Relaxed structures: CdHg3ZnTe5

Films of CdHg3ZnTe5 with (11-20) faces were cut to different thicknesses. Each has the bulk's composition, and bare surfaces. Indices refer to the conventional cell of the ordered crystal (R3m). The in-plane lattice was held at the bulk's, and all atoms relaxed.

The (11-20) surface of CdHg3ZnTe5 (R3m), 4.5 Å film, relaxed in r2SCAN:
20
Lattice="18.9207 0.0038 0 -1.1109 7.8573 0 0 0 15.2703" pbc="T T F"
Te 12.426 0.214 6.19
Te 15.794 3.4 6.192
Te 7.947 4.876 6.202
Te 0.262 6.603 6.217
Te 4.459 1.737 6.482
Hg 18.275 4.159 7.235
Hg 14.911 0.958 7.252
Hg 10.43 5.639 7.262
Zn 2.545 7.239 7.28
Cd 7.007 2.516 7.357
Cd 6.451 6.444 7.913
Hg 18.831 0.23 8.035
Hg 10.986 1.71 8.008
Zn 3.101 3.311 7.99
Hg 14.355 4.887 8.019
Te 3.904 5.666 8.788
Te 8.502 0.948 9.068
Te 0.818 2.674 9.053
Te 11.871 4.143 9.08
Te 15.239 7.329 9.079

The (11-20) surface of CdHg3ZnTe5 (R3m), 4.5 Å film, relaxed in PBEsol:
20
Lattice="18.7102 -0.0031 0 -1.1014 7.7901 0 0 0 15.2703" pbc="T T F"
Te 12.282 0.209 6.2
Te 15.617 3.364 6.199
Te 7.846 4.836 6.204
Te 0.258 6.547 6.222
Te 4.411 1.722 6.458
Hg 14.746 0.943 7.25
Hg 18.077 4.115 7.232
Hg 10.307 5.585 7.258
Zn 2.526 7.176 7.289
Cd 6.927 2.49 7.351
Cd 6.376 6.385 7.919
Hg 18.628 0.22 8.038
Hg 10.857 1.69 8.012
Zn 3.077 3.281 7.982
Hg 14.196 4.838 8.021
Te 3.86 5.617 8.812
Te 0.809 2.652 9.048
Te 8.396 0.941 9.066
Te 11.731 4.104 9.07
Te 15.066 7.259 9.071

The (11-20) surface of CdHg3ZnTe5 (R3m), 6.8 Å film, relaxed in r2SCAN:
30
Lattice="18.9207 0.0038 0 -1.1109 7.8573 0 0 0 17.5407" pbc="T T F"
Te 12.276 0.363 6.243
Te 15.631 3.56 6.237
Te 7.689 5.088 6.275
Te 0.199 6.751 6.255
Te 4.301 1.882 6.502
Hg 18.24 4.206 6.928
Hg 14.897 0.967 6.959
Cd 6.961 2.514 7.016
Hg 10.312 5.657 6.974
Zn 2.583 7.286 7.118
Te 8.517 1.005 8.77
Hg 11.458 1.295 8.77
Te 0.772 2.666 8.77
Zn 3.42 2.965 8.77
Te 11.861 4.165 8.77
Hg 14.766 4.464 8.77
Te 3.867 5.706 8.77
Cd 6.737 6.083 8.77
Te 15.295 7.322 8.77
Hg -0.733 7.66 8.77
Zn 2.583 7.286 10.423
Cd 6.961 2.514 10.525
Hg 14.897 0.967 10.581
Hg 18.24 4.206 10.612
Hg 10.312 5.657 10.567
Te 4.301 1.882 11.038
Te 12.276 0.363 11.297
Te 15.631 3.56 11.304
Te 7.689 5.088 11.265
Te 0.199 6.751 11.286

The (11-20) surface of CdHg3ZnTe5 (R3m), 6.8 Å film, relaxed in PBEsol:
30
Lattice="18.7102 -0.0031 0 -1.1014 7.7901 0 0 0 17.5407" pbc="T T F"
Te 12.135 0.36 6.268
Te 15.45 3.528 6.259
Te 7.604 5.042 6.291
Te 0.187 6.7 6.276
Te 4.247 1.865 6.509
Hg 18.037 4.165 6.948
Hg 14.734 0.956 6.981
Cd 6.881 2.494 7.041
Hg 10.206 5.608 6.992
Zn 2.556 7.217 7.145
Te 8.416 0.975 8.77
Hg 11.294 1.285 8.77
Te 0.772 2.645 8.77
Zn 3.401 2.933 8.77
Te 11.728 4.112 8.77
Hg 14.587 4.433 8.77
Te 3.839 5.637 8.77
Cd 6.672 6.005 8.77
Te 15.128 7.247 8.77
Hg -0.732 7.612 8.77
Zn 2.556 7.217 10.396
Cd 6.881 2.494 10.5
Hg 10.206 5.608 10.549
Hg 14.734 0.956 10.56
Hg 18.037 4.165 10.593
Te 4.247 1.865 11.032
Te 12.135 0.36 11.273
Te 15.45 3.528 11.282
Te 7.604 5.042 11.25
Te 0.187 6.7 11.265

The (11-20) surface of CdHg3ZnTe5 (R3m), 9.1 Å film, relaxed in r2SCAN:
40
Lattice="18.9207 0.0038 0 -1.1109 7.8573 0 0 0 19.811" pbc="T T F"
Te 12.329 0.306 6.128
Te 15.782 3.445 6.094
Te 0.273 6.617 6.145
Te 7.743 5.055 6.202
Te 4.288 1.845 6.545
Hg 14.863 0.994 7.107
Hg 18.307 4.153 7.112
Hg 10.292 5.693 7.12
Cd 6.899 2.58 7.166
Zn 2.547 7.264 7.232
Hg 14.516 4.81 8.124
Hg 0.066 0.007 8.248
Hg 11.2 1.655 8.258
Cd 6.674 6.159 8.555
Zn 3.347 2.992 8.715
Te 8.454 1.054 8.888
Te 11.84 4.288 8.947
Te 3.853 5.709 8.867
Te 0.735 2.656 9.005
Te 15.186 7.398 8.971
Te 15.742 3.469 10.84
Te 0.179 6.585 10.806
Te 12.395 0.359 10.864
Te 4.408 1.781 10.944
Te 7.898 4.983 10.923
Zn 2.792 6.921 11.096
Cd 7.23 2.23 11.256
Hg -0.489 3.935 11.563
Hg 10.644 5.583 11.553
Hg 15.071 0.881 11.687
Zn 3.102 3.336 12.579
Cd 6.343 6.509 12.645
Hg 18.863 0.224 12.699
Hg 10.847 1.765 12.691
Hg 14.307 4.922 12.704
Te 3.732 5.774 13.266
Te 8.298 1.127 13.609
Te 0.828 2.688 13.666
Te 11.773 4.235 13.683
Te 15.227 7.373 13.717

The (11-20) surface of CdHg3ZnTe5 (R3m), 9.1 Å film, relaxed in PBEsol:
40
Lattice="18.7102 -0.0031 0 -1.1014 7.7901 0 0 0 19.811" pbc="T T F"
Te 12.152 0.334 6.179
Te 15.548 3.467 6.16
Te 7.643 5.008 6.217
Te 0.235 6.616 6.192
Te 4.239 1.849 6.561
Hg 14.68 0.999 7.09
Hg 18.069 4.146 7.091
Hg 10.182 5.649 7.1
Cd 6.834 2.557 7.195
Zn 2.511 7.219 7.258
Hg 14.427 4.66 8.383
Hg -0.961 7.767 8.41
Hg 11.108 1.497 8.46
Cd 6.599 6.084 8.563
Zn 3.339 2.995 8.728
Te 8.339 1.02 8.912
Te 11.683 4.208 8.912
Te 3.807 5.673 8.885
Te 15.013 7.346 8.942
Te 0.733 2.673 8.964
Te 0.183 6.568 10.847
Te 12.233 0.313 10.899
Te 4.357 1.778 10.927
Te 15.564 3.451 10.869
Te 7.789 4.916 10.899
Zn 2.788 6.89 11.083
Cd 7.15 2.189 11.248
Hg 14.978 0.765 11.428
Hg -0.41 3.872 11.401
Hg 10.558 5.392 11.351
Zn 3.062 3.324 12.553
Cd 6.284 6.452 12.616
Hg 18.62 0.251 12.72
Hg 10.733 1.754 12.711
Hg 14.129 4.894 12.721
Te 3.688 5.744 13.25
Te 8.194 1.113 13.594
Te 0.786 2.721 13.619
Te 11.601 4.229 13.633
Te 14.997 7.362 13.651
